Relaxed structures: Sr2Zn3InAl4

One point defect at a time was put into Sr2Zn3InAl4: In-on-Al antisite (site 2 of 3); Al vacancy (site 3 of 3); Zn vacancy (4-fold site). The perfect cell has 30 atoms. Its lattice was held, and the atoms relaxed.

Sr2Zn3InAl4 (P-4m2), relaxed in r2SCAN+D3(BJ):
{"group": "P-4m2", "cell": {"a": 4.349, "c": 11.191}, "sites": [["Al", "1c", 0.5, 0.5, 0.5], ["Al", "1d", 0, 0, 0.5], ["Al", "2g", 0, 0.5, 0.1452], ["In", "1b", 0.5, 0.5, 0], ["Sr", "2g", 0, 0.5, 0.7431], ["Zn", "1a", 0, 0, 0], ["Zn", "2g", 0, 0.5, 0.3698]]}

A neutral In-on-Al antisite (site 2 of 3) in Sr2Zn3InAl4 (P-4m2), 30-atom cell, relaxed in r2SCAN:
{"group": "C222", "cell": {"a": 6.197, "b": 18.592, "c": 11.247}, "sites": [["Al", "2c", 0, 0.5, 0.5], ["Al", "4h", 0, 0.1691, 0.5], ["Al", "4h", 0, 0.3319, 0.5], ["Al", "4k", 0.25, 0.25, 0.144], ["Al", "8l", 0.2499, 0.4166, 0.8566], ["In", "2b", 0, 0.5, 0], ["In", "2d", 0, 0, 0.5], ["In", "4g", 0, 0.1668, 0], ["Sr", "4k", 0.25, 0.25, 0.7453], ["Sr", "8l", 0.2494, 0.0835, 0.2548], ["Zn", "2a", 0, 0, 0], ["Zn", "4g", 0, 0.3331, 0], ["Zn", "4k", 0.25, 0.25, 0.3681], ["Zn", "8l", 0.241, 0.4132, 0.6332]]}

A neutral In-on-Al antisite (site 2 of 3) in Sr2Zn3InAl4 (P-4m2), 30-atom cell, relaxed in PBEsol:
{"group": "C222", "cell": {"a": 6.149, "b": 18.448, "c": 11.143}, "sites": [["Al", "2c", 0, 0.5, 0.5], ["Al", "4h", 0, 0.1689, 0.5], ["Al", "4h", 0, 0.3318, 0.5], ["Al", "4k", 0.25, 0.25, 0.1448], ["Al", "8l", 0.2499, 0.0833, 0.8558], ["In", "2b", 0, 0.5, 0], ["In", "2d", 0, 0, 0.5], ["In", "4g", 0, 0.1668, 0], ["Sr", "4k", 0.25, 0.25, 0.7454], ["Sr", "8l", 0.2495, 0.0835, 0.2546], ["Zn", "2a", 0, 0, 0], ["Zn", "4g", 0, 0.3332, 0], ["Zn", "4k", 0.25, 0.25, 0.3682], ["Zn", "8l", 0.2411, 0.4132, 0.633]]}

A neutral In-on-Al antisite (site 2 of 3) in Sr2Zn3InAl4 (P-4m2), 30-atom cell, relaxed in r2SCAN+D3(BJ):
{"group": "C222", "cell": {"a": 6.15, "b": 18.449, "c": 11.191}, "sites": [["Al", "2c", 0, 0.5, 0.5], ["Al", "4h", 0, 0.1691, 0.5], ["Al", "4h", 0, 0.3319, 0.5], ["Al", "4k", 0.25, 0.25, 0.1444], ["Al", "8l", 0.2499, 0.4166, 0.8562], ["In", "2b", 0, 0.5, 0], ["In", "2d", 0, 0, 0.5], ["In", "4g", 0, 0.1668, 0], ["Sr", "4k", 0.25, 0.25, 0.7452], ["Sr", "8l", 0.2493, 0.0835, 0.2549], ["Zn", "2a", 0, 0, 0], ["Zn", "4g", 0, 0.3331, 0], ["Zn", "4k", 0.25, 0.25, 0.3679], ["Zn", "8l", 0.241, 0.4132, 0.6334]]}

A neutral Al vacancy (site 3 of 3) in Sr2Zn3InAl4 (P-4m2), 30-atom cell, relaxed in r2SCAN:
29
Lattice="-4.3822 -4.3822 0 -8.7643 4.3822 0 0 0 -11.2469" pbc="T T T"
Zn -4.368 -4.327 -11.168
In -6.573 -2.191 -11.212
Zn -8.779 -0.055 -11.168
Zn -4.382 0 -11.187
Al -2.173 -0.073 -9.656
Al -10.955 0 -9.684
Al -6.591 0.073 -9.656
Sr -4.407 -2.167 -8.404
Sr -4.358 2.167 -8.404
Sr -8.764 2.191 -8.314
Zn -10.955 0 -7.109
Zn -6.577 0.004 -7.092
Zn -2.188 -0.004 -7.092
Al -4.378 -4.272 -5.62
Al -6.573 -2.191 -5.607
Al -2.298 -2.19 -5.623
Al -8.769 -0.11 -5.62
Al -4.382 0 -5.599
Al -6.466 2.19 -5.623
Zn -8.764 2.191 -4.44
Zn -4.406 -2.159 -4.07
Zn -4.358 2.159 -4.07
Sr -10.955 0 -2.883
Sr -6.616 -0.003 -2.833
Sr -2.149 0.003 -2.833
Al -4.286 -2.189 -1.523
Al -4.479 2.189 -1.523
In -10.612 2.181 -0.15
In -6.916 2.201 -0.15

A neutral Al vacancy (site 3 of 3) in Sr2Zn3InAl4 (P-4m2), 30-atom cell, relaxed in PBEsol:
29
Lattice="-4.3482 -4.3482 0 -8.6965 4.3482 0 0 0 -11.1435" pbc="T T T"
Zn -4.337 -4.278 -11.077
In -6.522 -2.174 -11.113
Zn -8.708 -0.07 -11.077
Zn -4.348 0 -11.091
Al -2.167 -0.086 -9.565
Al -10.871 0 -9.6
Al -6.529 0.086 -9.565
Sr -4.377 -2.154 -8.316
Sr -4.319 2.154 -8.316
Sr -8.696 2.174 -8.244
Zn -10.871 0 -7.047
Zn -6.528 0.006 -7.03
Zn -2.168 -0.006 -7.03
Al -4.344 -4.285 -5.562
Al -6.522 -2.174 -5.56
Al -2.235 -2.172 -5.565
Al -8.7 -0.063 -5.562
Al -4.348 0 -5.553
Al -6.461 2.172 -5.565
Zn -8.696 2.174 -4.246
Zn -4.362 -2.149 -4.045
Zn -4.334 2.149 -4.045
Sr -10.871 0 -2.859
Sr -6.559 -0.021 -2.814
Sr -2.137 0.021 -2.814
Al -4.237 -2.159 -1.513
Al -4.46 2.159 -1.513
In -10.472 2.165 -0.194
In -6.92 2.184 -0.194

A neutral Al vacancy (site 3 of 3) in Sr2Zn3InAl4 (P-4m2), 30-atom cell, relaxed in r2SCAN+D3(BJ):
29
Lattice="-4.3485 -4.3485 0 -8.697 4.3485 0 0 0 -11.1907" pbc="T T T"
In -6.523 -2.174 -11.159
Zn -4.334 -4.289 -11.118
Zn -8.712 -0.059 -11.118
Zn -4.348 0 -11.132
Al -2.158 -0.075 -9.606
Al -10.871 0 -9.634
Al -6.539 0.075 -9.606
Sr -4.373 -2.151 -8.358
Sr -4.324 2.151 -8.358
Sr -8.697 2.174 -8.274
Zn -10.871 0 -7.075
Zn -6.527 0.005 -7.059
Zn -2.17 -0.005 -7.059
Al -4.344 -4.251 -5.59
Al -6.523 -2.174 -5.58
Al -2.269 -2.173 -5.593
Al -8.701 -0.097 -5.59
Al -4.348 0 -5.574
Al -6.428 2.173 -5.593
Zn -8.697 2.174 -4.376
Zn -4.37 -2.143 -4.052
Zn -4.327 2.143 -4.052
Sr -10.871 0 -2.868
Sr -6.569 -0.004 -2.82
Sr -2.128 0.004 -2.82
Al -4.25 -2.167 -1.52
Al -4.447 2.167 -1.52
In -10.521 2.163 -0.159
In -6.873 2.185 -0.159

A neutral Zn vacancy (4-fold site) in Sr2Zn3InAl4 (P-4m2), 30-atom cell, relaxed in r2SCAN:
{"group": "C222", "cell": {"a": 6.197, "b": 18.592, "c": 11.247}, "sites": [["Al", "2c", 0, 0.5, 0.5], ["Al", "2d", 0, 0, 0.5], ["Al", "4h", 0, 0.1662, 0.5], ["Al", "4h", 0, 0.3339, 0.5], ["Al", "4k", 0.25, 0.25, 0.1439], ["Al", "8l", 0.2382, 0.413, 0.8595], ["In", "2b", 0, 0.5, 0], ["In", "4g", 0, 0.1647, 0], ["Sr", "4k", 0.25, 0.25, 0.7441], ["Sr", "8l", 0.2479, 0.0832, 0.2549], ["Zn", "4g", 0, 0.3291, 0], ["Zn", "4k", 0.25, 0.25, 0.3703], ["Zn", "8l", 0.25, 0.4173, 0.6325]]}

A neutral Zn vacancy (4-fold site) in Sr2Zn3InAl4 (P-4m2), 30-atom cell, relaxed in PBEsol:
{"group": "C222", "cell": {"a": 6.149, "b": 18.448, "c": 11.143}, "sites": [["Al", "2c", 0, 0.5, 0.5], ["Al", "2d", 0, 0, 0.5], ["Al", "4h", 0, 0.1663, 0.5], ["Al", "4h", 0, 0.3339, 0.5], ["Al", "4k", 0.25, 0.25, 0.1448], ["Al", "8l", 0.2408, 0.4138, 0.8587], ["In", "2b", 0, 0.5, 0], ["In", "4g", 0, 0.1649, 0], ["Sr", "4k", 0.25, 0.25, 0.7445], ["Sr", "8l", 0.249, 0.0834, 0.2554], ["Zn", "4g", 0, 0.3295, 0], ["Zn", "4k", 0.25, 0.25, 0.3703], ["Zn", "8l", 0.2497, 0.0827, 0.6325]]}

A neutral Zn vacancy (4-fold site) in Sr2Zn3InAl4 (P-4m2), 30-atom cell, relaxed in r2SCAN+D3(BJ):
{"group": "C222", "cell": {"a": 6.15, "b": 18.449, "c": 11.191}, "sites": [["Al", "2c", 0, 0.5, 0.5], ["Al", "2d", 0, 0, 0.5], ["Al", "4h", 0, 0.1663, 0.5], ["Al", "4h", 0, 0.3339, 0.5], ["Al", "4k", 0.25, 0.25, 0.1442], ["Al", "8l", 0.2394, 0.4134, 0.8592], ["In", "2b", 0, 0.5, 0], ["In", "4g", 0, 0.1647, 0], ["Sr", "4k", 0.25, 0.25, 0.7442], ["Sr", "8l", 0.2483, 0.0832, 0.255], ["Zn", "4g", 0, 0.3294, 0], ["Zn", "4k", 0.25, 0.25, 0.3701], ["Zn", "8l", 0.2499, 0.0827, 0.6327]]}
